Relaxed structures: In2CN

One point defect at a time was put into In2CN: C vacancy; N vacancy. The perfect cell has 28 atoms. Its lattice was held, and the atoms relaxed.

A neutral C vacancy in In2CN (R-3m), 28-atom cell, relaxed in PBE:
{"group": "R-3", "cell": {"a": 8.844, "c": 16.855}, "sites": [["C", "18f", 0.052, 0.2469, 0.1675], ["In", "6c", 0, 0, 0.2509], ["In", "18f", 0.0442, 0.2355, 0.9163], ["In", "18f", 0.0493, 0.2487, 0.4127], ["N", "3a", 0, 0, 0], ["N", "18f", 0.0485, 0.2323, 0.6631]]}

A neutral N vacancy in In2CN (R-3m), 28-atom cell, relaxed in PBE:
{"group": "R-3", "cell": {"a": 8.844, "c": 16.855}, "sites": [["C", "3b", 0, 0, 0.5], ["C", "18f", 0.0503, 0.2337, 0.1613], ["In", "6c", 0, 0, 0.2479], ["In", "18f", 0.0428, 0.2351, 0.4155], ["In", "18f", 0.0512, 0.2523, 0.9132], ["N", "18f", 0.0472, 0.2429, 0.6672]]}
